Cubic Ti6PtGa from first principles

This crystal was derived from Ti6PtIn (Pm-3) by replacing In by Ga.

Method
The geometry is from r2SCAN (our DFT code, 500 eV cutoff) under symmetry constraints. Values from PBEsol (our DFT code) follow a separate relaxation.

Computing times, on virtual CPUs of a shared AMD EPYC server
Method | k-points | One run
r2SCAN (our DFT code) | 7×7×7 | 22 s on 1 CPU
PBEsol (our DFT code) | 7×7×7 | 19 s on 1 CPU
rSCAN (VASP) | 7×7×7 | not given
MS-B86bl (VASP) | 7×7×7 | not given
HSE06 (our DFT code) | 6×6×6 | 40 s on 4 CPUs
PBEsol+DMFT (w2dynamics) | 10×10×10 | not given
One run is the wall time to compute the 8-atom cell from scratch, at fixed geometry with those k-points, plus any analysis of its bands, orbitals and charges, which differs between methods. DMFT's k-points and times are for primitive cells, which can have fewer atoms, and one run covers its bands and all the iterations of its loop.

The resistivity is only the part that phonons cause in a perfect, ordered crystal, by the Boltzmann equation with harmonic phonons and no thermal expansion. In tests, half of 74 compounds measured 1.1 to 2 times r2SCAN's value, or 1.2 to 2.1 times PBEsol's, in part from their defects. A quarter measured more, carbides often several times as much, and a few about a third less than was computed. Spin-orbit coupling is left out, and can matter with Pt: in tests with Ta, W, Re, Ir and Pt, leaving it out put the resistivity 4 to 36% low. With a mean free path under about 3 nm a real metal's resistivity begins to saturate. That is left out, and may be why PBEsol puts titanium's and vanadium's about 25% high. Vanadium's is 60% high in r2SCAN, which makes its coupling too strong.

Structure
data_Ti6PtGa
_symmetry_space_group_name_H-M 'Pm-3'
_symmetry_Int_Tables_number 200
_cell_length_a 5.04
_cell_length_b 5.04
_cell_length_c 5.04
_cell_angle_alpha 90
_cell_angle_beta 90
_cell_angle_gamma 90
loop_
_atom_site_label
_atom_site_fract_x
_atom_site_fract_y
_atom_site_fract_z
Ti1 0 0.5 0.2451
Ga1 0.5 0.5 0.5
Pt1 0 0 0

Stability
At 0 K, r2SCAN finds no imaginary vibration in a supercell of 64 atoms.

Properties
Property | Method and value
Formation energy (eV/atom) | r2SCAN gives −0.523, PBEsol gives −0.519
Volume per atom (Å³) | r2SCAN gives 16.01, PBEsol gives 15.55
Resistivity from phonons at 300 K (mean over directions), in μΩ cm | r2SCAN gives 75.4, PBEsol gives 78.9
Bulk modulus (GPa) | PBEsol gives 146

It has no band gap in r2SCAN, and the states at the Fermi level are mainly Ti d. It has none in HSE06 either. Dynamical mean-field theory (PBEsol+DMFT in w2dynamics; U = 3.7 eV and J = 0.57 eV on Ti d) describes the paramagnet at 600 K. Such results depend on U and J. The paramagnet is a Fermi liquid. It has a mass enhancement of 1.2 and no large unscreened d moment.